Relaxed structures: Sr3Zr2O7

In Sr3Zr2O7, every Sr atom was replaced by Ca, Ba or Pb. Each began in the structure of Sr3Zr2O7, and the atoms and the lattice relaxed within its symmetry.

Ca3Zr2O7 (I4/mmm), held on the lattice of Sr3Zr2O7, relaxed in PBE (Quantum ESPRESSO):
{"group": "I4/mmm", "cell": {"a": 4.167, "c": 21.063}, "sites": [["Ca", "2b", 0, 0, 0.5], ["Ca", "4e", 0, 0, 0.3103], ["O", "2a", 0, 0, 0], ["O", "4e", 0, 0, 0.2032], ["O", "8g", 0, 0.5, 0.1016], ["Zr", "4e", 0, 0, 0.1027]]}
